Tetragonal Sr2PdLi from first principles

Sr2PdLi was modelled from Sr2PdAg (P21/m) by relaxing it anew from a structure of space group P4/mmm, then replacing Ag by Li.

How was it computed?
VASP relaxed the cell in r2SCAN, with PBE PAW potentials (Li_sv, Sr_sv, Pd), a 520 eV cutoff, Gaussian smearing of 0.1 eV. A copy was also relaxed with the hybrid HSE06 (VASP), PBEsol (VASP) and the machine-learned potential PET-MAD-S 1.6.

Computing times, on virtual CPUs of a shared Intel Xeon server
Method | k-points | One run
r2SCAN (VASP) | 10×10×5 | not given
r2SCAN (GPAW) | 10×10×5 | 2 min on 4 CPUs
PBEsol (VASP) | 10×10×5 | not given
SCAN (VASP) | 10×10×5 | not given
OFR2 (VASP) | 10×10×5 | not given
HSE06 (VASP) | 8×8×4 | not given
PET-MAD-S 1.6 | n/a | under 1 s on 1 CPU
One run is the wall time to compute the 4-atom cell from scratch, at fixed geometry with those k-points, plus any analysis of its bands, orbitals and charges, which differs between methods. HSE06 (VASP) takes its exact exchange from every second k-point along each axis.

The Fermi velocity is from interpolated bands, which at times puts it 10 to 20% too low. HSE06 tends to make a metal's bands too wide and its moments too large, so a GGA is often nearer to measurement. The density of states is a broadened average over interpolated bands, and can be 20% or more from the value at the Fermi level itself.

What does the calculation predict?
Property | r2SCAN | HSE06 | PBEsol | PET-MAD-S 1.6
Formation energy (eV/atom) | −0.274 | −0.326 | −0.242 | −0.304
Volume per atom (Å³) | 31.04 | 31.71 | 29.70 | 30.34
Bulk modulus (GPa) | n/a | n/a | n/a | 23
Density of states at E_F (states/eV per atom) | 0.65 | 0.45 | 0.72 | n/a
Shear modulus (GPa) | n/a | n/a | n/a | 12
Debye temperature from elasticity (K) | n/a | n/a | n/a | 185
Highest phonon at Γ (cm⁻¹) | n/a | n/a | 240 | 231
Mean Fermi velocity (10⁵ m/s) | 4.9 | 7.3 | 4.6 | n/a

It has no band gap in r2SCAN. It has none in HSE06 either. Local-orbital vdW-DF2 in the program SIESTA disagrees on the formation energy, giving −0.488 eV/atom.

What is known of its stability?
At 0 K, PBEsol finds no imaginary vibration at the zone centre.

Where are the atoms?
The crystal is tetragonal (P4/mmm). Its primitive cell in extended XYZ format, in Å:
4
Lattice="3.8401 0 0 0 3.8401 0 0 0 8.4185" pbc="T T T"
Sr 0 0 1.774
Sr 0 0 6.645
Pd 1.92 1.92 0
Li 1.92 1.92 4.209